Relaxed structures: NiS

The amount of Cu in NiS was varied, by putting it in place of one Ni atom in cells of 30 and 12 atoms. In each cell the atoms and the lattice relaxed.

Cu substituting for Ni in NiS (R3m), 6.67% Cu, relaxed in PBEsol:
30
Lattice="-0.0109 5.4401 5.18 -4.7162 -2.7229 5.1933 4.7058 -2.7295 5.18" pbc="T T T"
S -1.584 -0.914 3.128
S 1.568 -0.983 3.178
S -0.068 1.849 3.178
Ni 0 -1.448 4.642
Ni -1.254 0.724 4.642
Ni 1.24 0.716 4.61
S -1.554 -0.897 6.212
S 1.601 -0.902 6.259
S 0.019 1.837 6.259
Cu -3.434 -1.983 6.702
Ni 3.475 -2.007 6.701
Ni 0 4.012 6.701
S -0.006 -3.618 7.271
S -3.136 1.804 7.271
S 3.115 1.798 7.277
Ni 0 -1.443 7.721
Ni -1.25 0.721 7.721
Ni 1.24 0.716 7.747
S -1.6 -0.924 9.329
S 1.572 -0.923 9.362
S -0.014 1.823 9.362
S -0.082 -3.601 10.341
S -3.16 1.73 10.341
S 3.118 1.8 10.404
Ni -0.026 -1.446 10.828
Ni -1.265 0.7 10.828
Ni 1.235 0.713 10.846
Ni -0.027 -1.453 13.942
Ni -1.272 0.704 13.942
Ni 1.218 0.703 13.949

Cu substituting for Ni in NiS (R3m), 6.67% Cu, relaxed in r2SCAN:
30
Lattice="-0.0105 5.4987 5.2323 -4.768 -2.7528 5.2457 4.7568 -2.7584 5.2323" pbc="T T T"
S 1.581 -0.989 3.214
S -1.594 -0.92 3.157
S -0.066 1.863 3.214
Ni 0.002 -1.451 4.684
Ni -1.256 0.727 4.684
Ni 1.244 0.718 4.662
S -1.564 -0.903 6.271
S 1.611 -0.909 6.328
S 0.019 1.85 6.328
Cu -3.467 -2.002 6.752
Ni 3.525 -2.033 6.77
Ni 0.002 4.069 6.77
S -0.01 -3.664 7.345
S -3.178 1.823 7.345
S 3.154 1.821 7.359
Ni -0.002 -1.447 7.797
Ni -1.254 0.722 7.797
Ni 1.246 0.719 7.822
S -1.612 -0.93 9.424
S 1.585 -0.929 9.461
S -0.012 1.837 9.461
S -0.092 -3.645 10.447
S -3.203 1.743 10.447
S 3.157 1.823 10.516
Ni -0.029 -1.45 10.933
Ni -1.27 0.7 10.933
Ni 1.237 0.714 10.958
Ni -0.029 -1.461 14.083
Ni -1.28 0.706 14.083
Ni 1.217 0.703 14.081

Cu substituting for Ni in NiS (R3m), 16.7% Cu, relaxed in PBEsol:
12
Lattice="0.0241 -5.4582 -2.0742 4.7194 2.7248 -2.1185 4.7149 -2.75 2.0742" pbc="T T T"
Ni 4.756 -4.153 -2.663
Ni 3.52 -2.013 -2.663
Cu 6.037 -1.987 -2.677
S 3.204 -3.622 -1.072
S 6.332 -3.708 -0.985
S 4.694 -0.87 -0.985
S 4.654 -6.358 -0.022
S 1.559 -0.999 -0.022
S 7.849 -0.941 -0.023
Ni 4.719 -4.202 0.457
Ni 3.459 -2.02 0.457
Ni 5.954 -2.035 0.467

Cu substituting for Ni in NiS (R3m), 16.7% Cu, relaxed in r2SCAN:
12
Lattice="0.0249 -5.5205 -2.0939 4.7739 2.7562 -2.1406 4.7685 -2.7818 2.0939" pbc="T T T"
Ni 4.81 -4.189 -2.689
Ni 3.571 -2.043 -2.689
Cu 6.109 -2.008 -2.715
S 3.247 -3.66 -1.081
S 6.398 -3.749 -0.993
S 4.745 -0.887 -0.993
S 4.699 -6.435 -0.018
S 1.57 -1.016 -0.018
S 7.946 -0.947 -0.02
Ni 4.775 -4.239 0.457
Ni 6.01 -2.065 0.466
Ni 3.51 -2.047 0.457
